Computed properties of Co6Ga4SnGe3 (C2)

This crystal was built from Co3Ga2Ge2 (Immm) by replacing 25% of the Ge by Sn in an ordered pattern.

Method
Structure relaxed by r2SCAN in our DFT code. Also run on that structure: the hybrid HSE06 (our DFT code). Relaxed separately: PBEsol (our DFT code) and the machine-learned potential PET-OMat-S.

Computing times, on virtual CPUs of a shared AMD EPYC server
Method | k-points | One run
r2SCAN (our DFT code) | 7×6×7 | 3.7 min on 2 CPUs
r2SCAN (VASP) | 7×6×7 | not given
PBEsol (our DFT code) | 7×6×7 | 2.5 min on 2 CPUs
HSE06 (our DFT code) | 7×6×7 | 5.4 min on 16 CPUs
PET-OMat-S | n/a | under 1 s on 1 CPU
PBEsol+DMFT (w2dynamics) | 6×6×6 | not given
One run is the wall time to compute the 14-atom cell from scratch, at fixed geometry with those k-points, plus any analysis of its bands, orbitals and charges, which differs between methods. DMFT's k-points and times are for primitive cells, which can have fewer atoms, and one run covers its bands and all the iterations of its loop.

The properties listed below are for a state with no moment on Co. HSE06 tends to make a metal's bands too wide and its moments too large, so a GGA is often nearer to measurement. The density of states is a broadened average over interpolated bands, and can be 20% or more from the value at the Fermi level itself.

Properties
Property | Method and value
Formation energy (eV/atom) | r2SCAN gives −0.045, PBEsol gives −0.229, PET-OMat-S gives −0.168
Volume per atom (Å³) | r2SCAN gives 13.35, PBEsol gives 13.29, PET-OMat-S gives 13.92
Bulk modulus (GPa) | PET-OMat-S gives 127
Density of states within 0.4 eV of E_F (states/eV per atom) | r2SCAN gives 0.55, HSE06 gives 0.33, PBEsol gives 0.60

It has no band gap in r2SCAN, and the states at the Fermi level are mainly Co d. It has none in HSE06 either. Dynamical mean-field theory (PBEsol+DMFT in w2dynamics; U = 7.3 eV and J = 0.88 eV on Co d) describes the paramagnet at 600 K. Such results depend on U and J. The paramagnet is a Fermi liquid. It has a mass enhancement of 1.4 and no large unscreened d moment.

Stability
At 0 K, PET-OMat-S finds no imaginary vibration at the zone centre. Its r2SCAN energy of mixing from Co3Ga2Ge2 and Co3Ga2Sn2 in the Immm structure is +19 meV/atom.

Structure
data_Co6Ga4SnGe3
_symmetry_space_group_name_H-M 'C2'
_symmetry_Int_Tables_number 5
_cell_length_a 5.676
_cell_length_b 11.607
_cell_length_c 5.673
_cell_angle_alpha 90
_cell_angle_beta 90.36
_cell_angle_gamma 90
loop_
_atom_site_label
_atom_site_fract_x
_atom_site_fract_y
_atom_site_fract_z
Co1 0.2363 0.2473 0.238
Co2 0.2386 0.4921 0.2418
Co3 0.2508 0.0142 0.2472
Ga1 0 0.1334 0.5
Ga2 0 0.6361 0
Ga3 0 0.3668 0.5
Ga4 0 0.8678 0
Sn1 0 0.868 0.5
Ge1 0 0.3738 0
Ge2 0 0.6226 0.5
Ge3 0 0.1242 0